TaNb3C4 (Pmm2)

TaNb3C4 was derived from TaNb3N4 (Pmm2; itself made from NbN by substitution) by replacing N by C.

How was it computed?
PBEsol: plane-wave DFT, gave the structure
PET-MAD-S 1.6: machine-learned potential, relaxed for itself

Computing times, on virtual CPUs of a shared Intel Xeon (Granite Rapids) server
Method | k-points | One run
PBEsol | 12×3×7 | 2.8 min on 1 CPU
r2SCAN | 12×3×7 | 4.9 min on 2 CPUs
PET-MAD-S 1.6 | n/a | under 1 s on 1 CPU
One run is the wall time to compute the 16-atom cell from scratch, at fixed geometry with those k-points, plus any analysis of its bands, orbitals and charges, which differs between methods.

The density of states is a broadened average over interpolated bands, and can be 20% or more from the value at the Fermi level itself. The formation energy's elemental references include diamond-cubic C.

Where are the atoms?
data_TaNb3C4
_symmetry_space_group_name_H-M 'Pmm2'
_symmetry_Int_Tables_number 25
_cell_length_a 3.12
_cell_length_b 10.673
_cell_length_c 5.408
_cell_angle_alpha 90
_cell_angle_beta 90
_cell_angle_gamma 90
loop_
_atom_site_label
_atom_site_fract_x
_atom_site_fract_y
_atom_site_fract_z
C1 0 0.2507 0.0013
C2 0.5 0 0.8331
C3 0 0.5 0.6638
C4 0.5 0.251 0.4987
C5 0 0 0.3335
C6 0.5 0.5 0.1698
Nb1 0.5 0.3653 0.833
Nb2 0 0.1349 0.6671
Nb3 0.5 0.1345 0.1665
Ta1 0 0.3658 0.3333

What is known of its stability?
At 0 K, PET-MAD-S 1.6 finds no imaginary vibration in a supercell of 64 atoms.

What does the calculation predict?
Formation energy (eV/atom): PBEsol gives −0.575, PET-MAD-S 1.6 gives −0.597
Volume per atom (Å³): PBEsol gives 11.25, PET-MAD-S 1.6 gives 11.59
Bulk modulus (GPa): PET-MAD-S 1.6 gives 258
Density of states within 0.4 eV of E_F (states/eV per atom): PBEsol gives 0.23

It has no band gap in PBEsol, and the states at the Fermi level are mainly Nb d.

What has been measured?
A sample of this composition has been made, with a cell that fits Fm-3m (Demirskyi et al., 2022).